Relaxed structures: Nb5SnGe2

In Nb5SnGe2, one Nb atom in 20 (site 2 of 3) was replaced by V, Ta or W. All runs used one cell of 32 atoms, in which the atoms and the lattice relaxed.

Nb5SnGe2 (Fmmm), relaxed in r2SCAN:
{"group": "Fmmm", "cell": {"a": 9.638, "b": 9.651, "c": 12.156}, "sites": [["Ge", "8g", 0.1368, 0, 0], ["Ge", "8h", 0, 0.1365, 0.5], ["Nb", "8e", 0.25, 0.25, 0], ["Nb", "16m", 0, 0.1591, 0.1467], ["Nb", "16n", 0.1593, 0, 0.3528], ["Sn", "8f", 0.25, 0.25, 0.25]]}

Nb5SnGe2 (Fmmm), relaxed in PBEsol:
{"group": "Fmmm", "cell": {"a": 9.574, "b": 9.586, "c": 12.061}, "sites": [["Ge", "8g", 0.1374, 0, 0], ["Ge", "8h", 0, 0.137, 0.5], ["Nb", "8e", 0.25, 0.25, 0], ["Nb", "16m", 0, 0.1587, 0.1471], ["Nb", "16n", 0.1589, 0, 0.3524], ["Sn", "8f", 0.25, 0.25, 0.25]]}

Nb5SnGe2 (Fmmm), relaxed in HSE06:
{"group": "Fmmm", "cell": {"a": 9.595, "b": 9.606, "c": 12.1}, "sites": [["Ge", "8g", 0.1365, 0, 0], ["Ge", "8h", 0, 0.1361, 0.5], ["Nb", "8e", 0.25, 0.25, 0], ["Nb", "16m", 0, 0.1596, 0.1469], ["Nb", "16n", 0.1598, 0, 0.3527], ["Sn", "8f", 0.25, 0.25, 0.25]]}

V substituting for Nb (site 2 of 3) in Nb5SnGe2 (Fmmm), 1 in 20, relaxed in r2SCAN:
32
Lattice="3.4051 -3.3945 -6.0604 3.3945 -3.4051 6.0604 -6.811 -6.811 0.012" pbc="T T T"
Nb -3.402 -10.195 -6.042
Nb -1.087 -9.135 -4.263
Nb 1.09 -4.48 -4.274
Sn -0.05 -6.786 -3.061
Sn 3.402 -3.404 -3.021
Nb -1.084 -11.283 -1.756
Nb 1.086 -9.113 -1.789
Nb -2.319 -7.901 -1.767
Nb 2.302 -5.738 -1.783
Nb -1.084 -4.484 -1.791
Nb 1.082 -2.318 -1.778
Ge 0.931 -11.106 0.039
Nb -3.4 -10.207 0.019
Ge -0.906 -9.269 0.039
Ge 2.445 -7.754 0.043
Ge -4.339 -7.739 0.009
Nb -0.003 -6.802 -0.007
Ge -2.477 -5.876 -0.001
Ge 4.326 -5.873 0.003
Ge 0.927 -4.33 0
Ge -0.93 -2.473 0
V 1.079 -9.121 1.741
Nb -1.076 -11.276 1.806
Nb -2.341 -7.892 1.797
Nb 2.314 -5.715 1.787
Nb -1.092 -4.492 1.793
Nb 1.082 -2.317 1.783
Sn 0.008 -6.855 2.999
Sn 3.391 -3.403 3.04
Nb -1.106 -9.124 4.294
Nb 1.056 -4.503 4.277
Nb -0.008 -6.808 6.054

V substituting for Nb (site 2 of 3) in Nb5SnGe2 (Fmmm), 1 in 20, relaxed in PBEsol:
32
Lattice="3.3837 -3.3731 -6.0114 3.3731 -3.3837 6.0114 -6.7669 -6.7669 0.012" pbc="T T T"
Nb -3.379 -10.128 -5.992
Nb -1.075 -9.082 -4.223
Nb 1.08 -4.449 -4.235
Sn -0.049 -6.743 -3.038
Sn 3.38 -3.383 -2.996
Nb 1.076 -9.059 -1.778
Nb -2.306 -7.847 -1.756
Nb 2.29 -5.706 -1.773
Nb -1.074 -4.452 -1.78
Nb 1.072 -2.306 -1.768
Nb -1.072 -11.207 -1.746
Ge 0.931 -11.039 0.04
Nb -3.377 -10.142 0.019
Ge -0.903 -9.204 0.04
Ge -4.314 -7.693 0.008
Ge 2.426 -7.709 0.042
Nb -0.003 -6.757 -0.008
Ge -2.457 -5.835 -0.001
Ge 4.302 -5.833 0.003
Ge 0.927 -4.306 0
Ge -0.927 -2.452 0
V 1.068 -9.067 1.733
Nb -1.066 -11.201 1.796
Nb -2.33 -7.837 1.788
Nb 2.303 -5.682 1.776
Nb -1.081 -4.459 1.782
Nb 1.073 -2.306 1.772
Sn 0.008 -6.811 2.973
Sn 3.369 -3.382 3.015
Nb 1.046 -4.472 4.238
Nb -1.096 -9.068 4.255
Nb -0.005 -6.765 6.004

V substituting for Nb (site 2 of 3) in Nb5SnGe2 (Fmmm), 1 in 20, relaxed in HSE06:
32
Lattice="3.3924 -3.3791 -6.0277 3.3791 -3.3924 6.0277 -6.7825 -6.7825 0.0149" pbc="T T T"
Nb -3.387 -10.154 -6.006
Nb -1.087 -9.093 -4.238
Nb 1.093 -4.466 -4.247
Sn -0.044 -6.761 -3.042
Sn 3.39 -3.389 -3.004
Nb 1.085 -9.072 -1.778
Nb -2.304 -7.868 -1.758
Nb 2.293 -5.71 -1.775
Nb -1.09 -4.475 -1.792
Nb 1.079 -2.307 -1.773
Nb -1.083 -11.24 -1.743
Ge 0.924 -11.06 0.041
Nb -3.389 -10.165 0.022
Ge -0.902 -9.234 0.041
Ge -4.318 -7.704 0.009
Ge 2.44 -7.717 0.044
Nb -0.002 -6.778 -0.001
Ge -2.468 -5.854 0.002
Ge 4.307 -5.85 0.009
Ge 0.918 -4.312 -0.003
Ge -0.926 -2.468 -0.003
V 1.085 -9.072 1.737
Nb -1.071 -11.228 1.808
Nb -2.328 -7.865 1.79
Nb 2.299 -5.685 1.781
Nb -1.089 -4.475 1.786
Nb 1.081 -2.304 1.771
Sn 0.004 -6.822 2.985
Sn 3.376 -3.388 3.024
Nb -1.103 -9.082 4.27
Nb 1.055 -4.485 4.253
Nb -0.014 -6.78 6.027

Ta substituting for Nb (site 2 of 3) in Nb5SnGe2 (Fmmm), 1 in 20, relaxed in r2SCAN:
32
Lattice="3.406 -3.4073 -6.0769 3.4073 -3.406 6.0769 -6.8204 -6.8204 -0.0016" pbc="T T T"
Nb -0.007 -6.817 -6.075
Nb -1.091 -9.137 -4.291
Nb 1.081 -4.494 -4.288
Sn 0.001 -6.817 -3.04
Sn 3.406 -3.407 -3.039
Nb -1.091 -11.311 -1.782
Nb 1.079 -9.141 -1.787
Nb -2.326 -7.898 -1.798
Nb 2.32 -5.731 -1.787
Nb -1.09 -4.497 -1.788
Nb 1.085 -2.322 -1.783
Ge 0.928 -11.157 -0.003
Nb -3.413 -10.226 -0.002
Ge -0.937 -9.291 -0.003
Ge 2.469 -7.751 0.004
Ge -4.342 -7.748 -0.002
Nb -6.82 -6.819 -0.002
Nb -0.003 -6.819 0.002
Ge -2.481 -5.887 -0.002
Ge 4.336 -5.884 0.003
Ge 0.93 -4.341 -0.001
Ge -0.934 -2.477 -0.001
Nb -1.086 -11.306 1.783
Ta 1.07 -9.15 1.801
Nb -2.323 -7.904 1.786
Nb 2.32 -5.732 1.789
Nb -1.087 -4.494 1.781
Nb 1.083 -2.324 1.783
Sn -0.003 -6.812 3.037
Sn 3.407 -3.406 3.037
Nb -1.084 -9.138 4.279
Nb 1.083 -4.492 4.29

Ta substituting for Nb (site 2 of 3) in Nb5SnGe2 (Fmmm), 1 in 20, relaxed in PBEsol:
32
Lattice="3.3833 -3.3856 -6.0289 3.3856 -3.3833 6.0289 -6.7762 -6.7762 -0.0025" pbc="T T T"
Nb -0.007 -6.774 -6.028
Nb -1.082 -9.081 -4.253
Nb 1.071 -4.461 -4.25
Sn 0.002 -6.772 -3.016
Sn 3.384 -3.385 -3.015
Nb -1.081 -11.235 -1.774
Nb 1.069 -9.084 -1.778
Nb -2.314 -7.843 -1.79
Nb 2.308 -5.697 -1.777
Nb -1.081 -4.465 -1.776
Nb 1.074 -2.31 -1.773
Ge 0.926 -11.09 -0.006
Ge -0.936 -9.227 -0.006
Ge -4.317 -7.702 -0.003
Ge 2.449 -7.704 0.004
Nb -0.004 -6.775 0.001
Ge -2.461 -5.846 -0.001
Ge 4.311 -5.842 0.001
Ge 0.928 -4.317 -0.001
Nb 3.385 -3.384 0
Ge -0.933 -2.457 -0.001
Nb 0.001 0.001 0
Nb -1.078 -11.231 1.77
Ta 1.057 -9.096 1.793
Nb -2.311 -7.85 1.776
Nb 2.309 -5.697 1.779
Nb -1.076 -4.461 1.771
Nb 1.073 -2.312 1.772
Sn -0.002 -6.766 3.013
Sn 3.385 -3.384 3.014
Nb -1.073 -9.082 4.239
Nb 1.073 -4.46 4.252

Ta substituting for Nb (site 2 of 3) in Nb5SnGe2 (Fmmm), 1 in 20, relaxed in HSE06:
32
Lattice="3.3909 -3.3931 -6.0497 3.3931 -3.3909 6.0497 -6.79 -6.79 -0.0025" pbc="T T T"
Nb -0.006 -6.788 -6.049
Nb -1.089 -9.095 -4.27
Nb 1.08 -4.478 -4.268
Sn 0.003 -6.788 -3.025
Sn 3.392 -3.393 -3.026
Nb -1.089 -11.265 -1.778
Nb 1.078 -9.098 -1.78
Nb -2.312 -7.867 -1.792
Nb 2.307 -5.702 -1.781
Nb -1.087 -4.479 -1.78
Nb 1.084 -2.308 -1.777
Ge 0.923 -11.107 -0.005
Ge -0.931 -9.253 -0.005
Ge -4.32 -7.712 -0.003
Ge 2.462 -7.714 0.002
Nb -0.003 -6.789 0.001
Ge -2.472 -5.864 -0.002
Ge 4.315 -5.861 0.002
Ge 0.924 -4.319 -0.001
Nb 3.393 -3.392 -0.001
Ge -0.928 -2.468 -0.001
Nb -1.085 -11.261 1.774
Ta 1.069 -9.107 1.797
Nb -2.309 -7.872 1.78
Nb 2.307 -5.703 1.782
Nb -1.085 -4.477 1.774
Nb 1.081 -2.311 1.776
Sn -0.003 -6.78 3.025
Sn 3.392 -3.391 3.023
Nb -1.082 -9.095 4.258
Nb 1.083 -4.475 4.269
Nb 3.394 -3.39 6.049

W substituting for Nb (site 2 of 3) in Nb5SnGe2 (Fmmm), 1 in 20, relaxed in r2SCAN:
32
Lattice="3.4093 -3.3987 -6.0584 3.3987 -3.4093 6.0584 -6.8155 -6.8155 0.0119" pbc="T T T"
Nb -3.406 -10.213 -6.039
Nb -1.086 -9.138 -4.266
Nb 1.089 -4.485 -4.271
Sn -0.016 -6.804 -3.04
Sn 3.404 -3.402 -3.024
Nb -1.083 -11.295 -1.762
Nb 1.08 -9.132 -1.772
Nb -2.325 -7.883 -1.783
Nb 2.316 -5.735 -1.775
Nb -1.094 -4.498 -1.795
Nb 1.077 -2.327 -1.774
Ge 0.936 -11.15 0.004
Nb -3.411 -10.219 0.019
Nb 3.397 -10.213 0.008
Ge -0.938 -9.276 0.004
Ge 2.461 -7.751 0.031
Ge -4.342 -7.746 0.008
Nb -0.001 -6.814 0.008
Ge -2.476 -5.88 0.01
Ge 4.343 -5.868 0.016
Ge 0.926 -4.34 -0.001
Ge -0.936 -2.478 -0.001
Nb -1.043 -11.255 1.807
W 1.052 -9.16 1.759
Nb -2.335 -7.899 1.792
Nb 2.318 -5.724 1.787
Nb -1.086 -4.49 1.788
Nb 1.079 -2.325 1.781
Sn -0.001 -6.829 3.019
Sn 3.401 -3.409 3.035
Nb -1.08 -9.138 4.275
Nb 1.068 -4.497 4.283

W substituting for Nb (site 2 of 3) in Nb5SnGe2 (Fmmm), 1 in 20, relaxed in PBEsol:
32
Lattice="3.3881 -3.3779 -6.0105 3.3779 -3.3881 6.0105 -6.7719 -6.7719 0.0114" pbc="T T T"
Nb 3.389 -3.378 -6.004
Nb -1.074 -9.084 -4.228
Nb 1.08 -4.454 -4.235
Sn -0.012 -6.762 -3.014
Sn 3.383 -3.381 -3
Nb -1.073 -11.222 -1.754
Nb 1.071 -9.078 -1.763
Nb -2.312 -7.829 -1.774
Nb 2.307 -5.702 -1.765
Nb -1.086 -4.469 -1.784
Nb 1.068 -2.315 -1.767
Ge 0.935 -11.084 0.003
Nb 3.377 -10.15 0.009
Ge -0.935 -9.214 0.003
Ge -4.318 -7.701 0.006
Ge 2.443 -7.706 0.029
Nb -0.001 -6.772 0.009
Ge -2.456 -5.839 0.011
Ge 4.32 -5.829 0.016
Ge 0.924 -4.316 -0.002
Nb 3.383 -3.382 0.007
Ge -0.933 -2.459 -0.002
Nb -1.036 -11.185 1.796
W 1.044 -9.105 1.757
Nb -2.323 -7.845 1.783
Nb 2.307 -5.691 1.776
Nb -1.075 -4.458 1.779
Nb 1.07 -2.313 1.77
Sn -0.001 -6.783 2.997
Sn 3.38 -3.388 3.011
Nb -1.068 -9.084 4.236
Nb 1.059 -4.464 4.245

W substituting for Nb (site 2 of 3) in Nb5SnGe2 (Fmmm), 1 in 20, relaxed in HSE06:
32
Lattice="3.3949 -3.3839 -6.0295 3.3839 -3.3949 6.0295 -6.7879 -6.7879 0.0124" pbc="T T T"
Nb 3.396 -3.384 -6.022
Nb -1.086 -9.096 -4.244
Nb 1.089 -4.471 -4.25
Sn -0.014 -6.777 -3.024
Sn 3.391 -3.388 -3.009
Nb -1.083 -11.251 -1.751
Nb 1.076 -9.092 -1.76
Nb -2.313 -7.853 -1.776
Nb 2.305 -5.708 -1.768
Nb -1.094 -4.483 -1.786
Nb 1.075 -2.315 -1.768
Ge 0.93 -11.104 0.003
Nb 3.383 -10.17 0.008
Ge -0.936 -9.239 0.003
Ge -4.324 -7.713 0.009
Ge 2.454 -7.714 0.03
Nb -0.002 -6.785 0.008
Ge -2.469 -5.859 0.012
Ge 4.323 -5.845 0.018
Ge 0.92 -4.32 -0.002
Nb 3.389 -3.389 0.007
Ge -0.93 -2.469 -0.002
W 1.05 -9.119 1.75
Nb -1.041 -11.21 1.801
Nb -2.323 -7.871 1.785
Nb 2.302 -5.696 1.78
Nb -1.083 -4.472 1.779
Nb 1.075 -2.315 1.772
Sn -0.004 -6.798 3.006
Sn 3.386 -3.394 3.02
Nb -1.079 -9.098 4.254
Nb 1.065 -4.48 4.261
